TiNb2Ge (Cmcm)

TiNb2Ge was built from Ti3Ge (Cmcm) by replacing 66.7% of the Ti by Nb in an ordered pattern.

Our DFT code relaxed the cell in r2SCAN, with our DFT code's soft PAW datasets, plane waves to 500 eV, Gaussian smearing of 0.1 eV. A copy was also relaxed with the hybrid HSE06 (our DFT code), PBEsol (our DFT code) and the machine-learned potential PET-MAD-S 1.6.

Computing times, on virtual CPUs of a shared AMD EPYC server
Method | k-points | One run
r2SCAN (our DFT code) | 7×7×8 | 78 s on 1 CPU
r2SCAN (GPAW) | 7×7×8 | not given
PBEsol (our DFT code) | 7×7×8 | 54 s on 1 CPU
r2SCAN+D3(BJ)-ATM (our DFT code) | 7×7×8 | 44 s on 1 CPU
HSE06 (our DFT code) | 6×6×7 | 45 s on 6 CPUs
HSE12s (our DFT code) | 6×6×7 | 60 s on 6 CPUs
PET-MAD-S 1.6 | n/a | under 1 s on 1 CPU
PBEsol+DMFT (w2dynamics) | 8×6×6 | not given
One run is the wall time to compute the 8-atom cell from scratch, at fixed geometry with those k-points, plus any analysis of its bands, orbitals and charges, which differs between methods. DMFT's k-points and times are for primitive cells, which can have fewer atoms, and one run covers its bands and all the iterations of its loop.

HSE06 tends to make a metal's bands too wide and its moments too large, so a GGA is often nearer to measurement. The density of states is a broadened average over interpolated bands, and can be 20% or more from the value at the Fermi level itself.

The crystal is orthorhombic (Cmcm). Its primitive cell in POSCAR format:
TiNb2Ge
1.0
3.0156 -4.7129 0
3.0156 4.7129 0
0 0 4.6941
Ti Nb Ge
2 4 2
Direct
0.8687 0.1313 0.75
0.1313 0.8687 0.25
0.837 0.6252 0.75
0.163 0.3748 0.25
0.6252 0.837 0.25
0.3748 0.163 0.75
0.3378 0.6622 0.75
0.6622 0.3378 0.25

Property | r2SCAN | HSE06 | PBEsol | PET-MAD-S 1.6
Formation energy (eV/atom) | −0.297 | −0.334 | −0.309 | −0.282
Volume per atom (Å³) | 16.68 | 16.53 | 16.28 | 16.71
Density of states within 0.4 eV of E_F (states/eV per atom) | 0.76 | 0.53 | 0.82 | n/a

It has no band gap in r2SCAN, and the states at the Fermi level are mainly Nb d and Ti d. It has none in HSE06 or HSE12s either. Dynamical mean-field theory (PBEsol+DMFT in w2dynamics; U = 3 eV and J = 0.48 eV on Nb d; U = 3.7 eV and J = 0.57 eV on Ti d) describes the paramagnet at 600 K. Such results depend on U and J. The paramagnet is a Fermi liquid. It has a mass enhancement of 1.1 and no large unscreened d moment.

At 0 K, PBEsol finds no imaginary vibration at the zone centre, though PET-MAD-S 1.6 finds almost no stiffness against one strain. Its r2SCAN energy of mixing from Ti3Ge and Nb3Ge in the Cmcm structure is +57 meV/atom.